Relaxed structures: Ca2La4As3N2

One point defect at a time was put into Ca2La4As3N2: N vacancy; As-on-N antisite; La vacancy. The perfect cell has 33 atoms. Its lattice was held, and the atoms relaxed.

A neutral N vacancy in Ca2La4As3N2 (I4/mmm), 33-atom cell, relaxed in r2SCAN:
{"group": "Fmm2", "cell": {"a": 6.878, "b": 20.635, "c": 24.137}, "sites": [["As", "4a", 0, 0, 0.0001], ["As", "4a", 0, 0, 0.1749], ["As", "4a", 0, 0, 0.8251], ["As", "8c", 0, 0.1605, 0.3245], ["As", "8c", 0, 0.1677, 0.4989], ["As", "8c", 0, 0.1678, 0.6767], ["Ca", "4a", 0, 0, 0.2935], ["Ca", "4a", 0, 0, 0.7013], ["Ca", "8c", 0, 0.1559, 0.7977], ["Ca", "8c", 0, 0.1729, 0.2013], ["La", "8b", 0.25, 0.25, 0.0846], ["La", "8b", 0.25, 0.25, 0.4108], ["La", "16e", 0.2487, 0.0856, 0.916], ["La", "16e", 0.2498, 0.0837, 0.5874], ["N", "4a", 0, 0, 0.6058], ["N", "8c", 0, 0.1619, 0.8965], ["N", "8c", 0, 0.1672, 0.1046]]}

A neutral N vacancy in Ca2La4As3N2 (I4/mmm), 33-atom cell, relaxed in PBEsol:
{"group": "Fmm2", "cell": {"a": 6.802, "b": 20.407, "c": 23.87}, "sites": [["As", "4a", 0, 0, 0.1742], ["As", "4a", 0, 0, 0.826], ["As", "4a", 0, 0, 0.9999], ["As", "8c", 0, 0.1599, 0.3252], ["As", "8c", 0, 0.1677, 0.6759], ["As", "8c", 0, 0.1679, 0.4988], ["Ca", "4a", 0, 0, 0.2928], ["Ca", "4a", 0, 0, 0.7013], ["Ca", "8c", 0, 0.1563, 0.7976], ["Ca", "8c", 0, 0.1721, 0.2013], ["La", "8b", 0.25, 0.25, 0.0845], ["La", "8b", 0.25, 0.25, 0.4114], ["La", "16e", 0.2489, 0.0853, 0.9164], ["La", "16e", 0.2495, 0.0836, 0.5867], ["N", "4a", 0, 0, 0.6059], ["N", "8c", 0, 0.1616, 0.8968], ["N", "8c", 0, 0.167, 0.1049]]}

A neutral As-on-N antisite in Ca2La4As3N2 (I4/mmm), 33-atom cell, relaxed in r2SCAN:
33
Lattice="4.8637 4.8637 0 4.8637 -9.7275 0 -2.4319 -2.4319 -12.0686" pbc="T T T"
As 2.346 -7.244 -12.058
As 7.265 -7.285 -11.938
La 2.448 -4.845 -10.097
La 0.014 -2.42 -9.992
La 4.86 -2.392 -10.043
La 2.384 -9.714 -9.855
La 2.441 0.01 -9.865
La 4.849 -7.316 -9.779
N 0.004 -4.843 -9.554
N 4.843 -4.846 -9.492
N 4.853 -9.729 -9.448
As 2.385 -7.192 -7.807
As 2.387 -2.481 -7.818
As 2.517 2.443 -7.808
Ca 0.249 -4.802 -7.197
Ca 4.548 -4.746 -7.158
Ca -0.074 -0.271 -7.16
Ca 2.544 -7.896 -4.976
Ca 2.393 -1.83 -4.974
Ca 7.117 -7.393 -4.921
As 5.064 -4.969 -4.26
As 4.619 0.116 -4.271
As 0.039 0.034 -4.186
La 2.386 -4.866 -2.751
N 2.528 -2.48 -2.773
N 7.191 -2.378 -2.776
La 4.851 -2.454 -2.272
As 7.276 -7.277 -2.113
La 5.128 2.41 -1.967
La 4.563 -7.232 -1.899
La 7.251 -4.609 -1.769
La 2.463 -0.23 -1.819
As 4.972 -0.031 -0.045

A neutral As-on-N antisite in Ca2La4As3N2 (I4/mmm), 33-atom cell, relaxed in PBEsol:
33
Lattice="4.8099 4.8099 0 4.8099 -9.6198 0 -2.405 -2.405 -11.9351" pbc="T T T"
As 7.189 -7.208 -11.821
La 2.407 -4.797 -9.991
La 0.015 -2.386 -9.864
La 4.801 -2.381 -9.924
La 2.363 -9.611 -9.77
La 2.417 0.011 -9.776
La 4.788 -7.229 -9.739
N 0.002 -4.789 -9.428
N 4.788 -4.802 -9.392
N 4.798 -9.619 -9.349
As 2.37 -7.127 -7.756
As 2.376 -2.458 -7.763
As 2.451 2.415 -7.721
Ca 4.534 -4.751 -7.084
Ca -0.052 -0.154 -7.085
Ca 5.036 0.052 -7.108
Ca 2.506 -7.786 -4.941
Ca 2.338 -1.824 -4.941
Ca 7.119 -7.265 -4.822
As 5.029 -4.946 -4.181
As 4.551 0.142 -4.189
As 4.822 -9.601 -4.094
N 2.503 -2.459 -2.78
N 7.099 -2.346 -2.78
La 2.367 -4.81 -2.655
La 4.796 -2.422 -2.26
As 7.196 -7.208 -1.99
La 4.499 -7.172 -1.894
La 5.084 2.389 -1.934
La 7.16 -4.544 -1.764
La 2.441 -0.255 -1.785
As 4.699 -4.762 -0.015
As 4.925 -0.035 -0.048

A neutral La vacancy in Ca2La4As3N2 (I4/mmm), 33-atom cell, relaxed in r2SCAN:
32
Lattice="4.8637 4.8637 0 4.8637 -9.7275 0 -2.4319 -2.4319 -12.0686" pbc="T T T"
La 0.043 -2.485 -10.052
La 2.23 -9.645 -9.978
La 5.292 -7.816 -9.924
La 4.414 -2.086 -9.894
La 2.584 -5.109 -9.772
N 4.677 -9.826 -9.582
N 0.244 -4.795 -9.455
N 4.858 -4.505 -9.481
As 2.699 -7.416 -7.826
As 7.341 -7.164 -7.758
As 2.355 -2.39 -7.728
Ca 0.037 -0.18 -7.252
Ca 4.371 0.185 -7.257
Ca 4.995 -4.762 -7.203
Ca 2.5 -7.144 -4.954
Ca 7.411 -7.014 -4.884
Ca 2.176 -2.772 -4.896
As 4.791 -9.706 -4.234
As 4.774 -4.923 -4.229
As 4.904 0.012 -4.248
N 7.127 -2.412 -2.55
N 7.292 -7.221 -2.517
N 2.274 -2.442 -2.513
La 2.461 -0.061 -2.432
La 4.741 -2.586 -2.195
La 5.067 -7.204 -2.132
La 7.479 -4.703 -2.093
La 2.408 -5.039 -1.993
La 4.857 2.375 -1.808
As 4.789 -0.218 -0.132
As 0.122 0.112 -0.128
As 4.949 -4.878 -0.04

A neutral La vacancy in Ca2La4As3N2 (I4/mmm), 33-atom cell, relaxed in PBEsol:
32
Lattice="4.8099 4.8099 0 4.8099 -9.6198 0 -2.405 -2.405 -11.9351" pbc="T T T"
La 0.04 -2.447 -9.95
La 2.219 -9.555 -9.872
La 5.22 -7.683 -9.833
La 4.38 -2.081 -9.764
La 2.55 -5.052 -9.71
N 4.621 -9.7 -9.467
N 0.246 -4.727 -9.361
N 4.801 -4.464 -9.377
As 2.633 -7.321 -7.763
As 7.264 -7.096 -7.699
As 2.306 -2.416 -7.656
Ca 0.058 -0.161 -7.172
Ca 4.433 0.214 -7.167
Ca 4.899 -4.731 -7.122
Ca 2.394 -7.052 -4.909
Ca 7.329 -7 -4.842
Ca 2.151 -2.662 -4.825
As 4.77 -9.641 -4.174
As 4.726 -4.853 -4.174
As 4.855 0.017 -4.176
N 7.179 -7.152 -2.499
N 2.228 -2.417 -2.456
N 7.037 -2.385 -2.535
La 2.464 -0.041 -2.343
La 4.953 -7.144 -2.133
La 7.39 -4.691 -2.102
La 4.704 -2.555 -2.143
La 2.408 -4.951 -1.979
La 4.8 2.358 -1.768
As 4.76 -0.222 -0.111
As 0.127 0.119 -0.122
As 4.921 -4.845 -0.041
